Relaxed structures: Mg3ZnO4

In Mg3ZnO4, one O atom in 16 (next to 3 Mg and 3 Zn) was replaced by H, N or F. All runs used one cell of 32 atoms, in which the atoms and the lattice relaxed.

H substituting for O (next to 3 Mg and 3 Zn) in Mg3ZnO4 (R-3m), 1 in 16, spin-polarized, relaxed in PBEsol:
{"group": "R3m", "cell": {"a": 6.013, "c": 29.458}, "sites": [["H", "3a", 0, 0, 0.3821], ["Mg", "3a", 0, 0, 0.2496], ["Mg", "3a", 0, 0, 0.4999], ["Mg", "3a", 0, 0, 0.7498], ["Mg", "9b", 0.0005, 0.5003, 0.5003], ["Mg", "9b", 0.0069, 0.5034, 0.7515], ["Mg", "9b", 0.1667, 0.3335, 0.5826], ["O", "3a", 0, 0, 0.1258], ["O", "3a", 0, 0, 0.6223], ["O", "3a", 0, 0, 0.8742], ["O", "9b", 0, 0.5, 0.8743], ["O", "9b", 0.0008, 0.5004, 0.1249], ["O", "9b", 0.167, 0.3339, 0.9567], ["O", "9b", 0.167, 0.3341, 0.7102], ["Zn", "3a", 0, 0, 0.9997], ["Zn", "9b", 0.1698, 0.3396, 0.3318]]}

N substituting for O (next to 3 Mg and 3 Zn) in Mg3ZnO4 (R-3m), 1 in 16, spin-polarized, relaxed in PBEsol:
{"group": "R3m", "cell": {"a": 5.983, "c": 29.369}, "sites": [["Mg", "3a", 0, 0, 0.2501], ["Mg", "3a", 0, 0, 0.7497], ["Mg", "3a", 0, 0, 0.9998], ["Mg", "9b", 0.0006, 0.5003, 0.2503], ["Mg", "9b", 0.1668, 0.3337, 0.0824], ["Mg", "9b", 0.167, 0.334, 0.333], ["N", "3a", 0, 0, 0.1276], ["O", "3a", 0, 0, 0.3744], ["O", "3a", 0, 0, 0.6256], ["O", "3a", 0, 0, 0.8743], ["O", "9b", 0.0007, 0.5003, 0.3746], ["O", "9b", 0.0008, 0.5004, 0.1237], ["O", "9b", 0.001, 0.5005, 0.625], ["O", "9b", 0.1685, 0.3371, 0.2107], ["Zn", "3a", 0, 0, 0.5005], ["Zn", "9b", 0.1696, 0.3391, 0.833]]}

F substituting for O (next to 3 Mg and 3 Zn) in Mg3ZnO4 (R-3m), 1 in 16, spin-polarized, relaxed in PBEsol:
{"group": "R3m", "cell": {"a": 6.018, "c": 29.641}, "sites": [["F", "3a", 0, 0, 0.3871], ["Mg", "3a", 0, 0, 0.2494], ["Mg", "3a", 0, 0, 0.4999], ["Mg", "3a", 0, 0, 0.7498], ["Mg", "9b", 0.0018, 0.5009, 0.5003], ["Mg", "9b", 0.0098, 0.5049, 0.7521], ["Mg", "9b", 0.1675, 0.335, 0.582], ["O", "3a", 0, 0, 0.126], ["O", "3a", 0, 0, 0.6215], ["O", "3a", 0, 0, 0.8743], ["O", "9b", 0.0002, 0.5001, 0.8743], ["O", "9b", 0.0014, 0.5007, 0.6228], ["O", "9b", 0.1669, 0.3338, 0.7099], ["O", "9b", 0.1671, 0.3343, 0.4589], ["Zn", "3a", 0, 0, 0], ["Zn", "9b", 0.1719, 0.3439, 0.3303]]}
